Computed properties of LaPt2Al3 (P6/mmm)

LaPt2Al3 was built from YPt2Al3 (P6/mmm) by replacing Y by La.

How was it computed?
r2SCAN: meta-GGA DFT, gave the structure
HSE06: hybrid DFT, relaxed for itself

Computing times, on virtual CPUs of a shared AMD EPYC server
Method | k-points | One run
r2SCAN | 9×9×10 | 45 s on 1 CPU
r2SCAN+SOC | 9×9×10 | 95 s on 1 CPU
HSE06 | 7×7×8 | 75 s on 4 CPUs
One run is the wall time to compute the 6-atom cell from scratch, at fixed geometry with those k-points, plus any analysis of its bands, orbitals and charges, which differs between methods.

The plasma energy is the unscreened one, from the bands' slopes on the Fermi surface, which was sampled on a fine grid of its own, and not on the k-mesh. It is not the plasmon's energy, which is shifted by transitions between bands. Among metals that have been measured, Drude fits to optical data mostly come within 10% of such values for simple and noble metals. They are up to about 40% lower for transition metals and their compounds, and lower still for strongly correlated ones. The mean over directions is a root mean square. Spin-orbit coupling can matter with Pt: in tests on metals with 5d elements, it lowered the plasma energy by 5% typically and 17% at most. The resistivity is only the part that phonons cause in a perfect, ordered crystal, by the Boltzmann equation with harmonic phonons and no thermal expansion. In tests, half of 74 compounds measured 1.1 to 2 times r2SCAN's value, or 1.2 to 2.1 times PBEsol's, in part from their defects. A quarter measured more, carbides often several times as much, and a few about a third less than was computed. Spin-orbit coupling is left out, and can matter with Pt: in tests with Ta, W, Re, Ir and Pt, leaving it out put the resistivity 4 to 36% low. The mean over directions is the inverse of the mean conductivity, and is near a polycrystal's value. HSE06 tends to make a metal's bands too wide and its moments too large, so a GGA is often nearer to measurement.

Where are the atoms?
The crystal is hexagonal (P6/mmm). Its primitive cell in JSON:
{"lattice_angstrom": [[5.5412, 0.0, 0.0], [-2.7706, 4.7988, 0.0], [0.0, 0.0, 4.1918]], "species": ["Al", "Al", "Al", "La", "Pt", "Pt"], "fractional": [[0.5, 0.0, 0.5], [0.5, 0.5, 0.5], [0.0, 0.5, 0.5], [0.0, 0.0, 0.0], [0.3333, 0.6667, 0.0], [0.6667, 0.3333, 0.0]]}

What does the calculation predict?
Method | Formation energy (eV/atom) | Volume per atom (Å³) | Resistivity from phonons at 300 K (mean over directions), in μΩ cm | Drude plasma energy (mean over directions), in eV
r2SCAN | −1.053 | 18.58 | 24.3 | 5.73
HSE06 | −1.124 | 18.51 | n/a | n/a

It has no band gap in r2SCAN. It has none in HSE06 either.

What is known of its stability?
At 0 K, r2SCAN finds no imaginary vibration in a supercell of 72 atoms.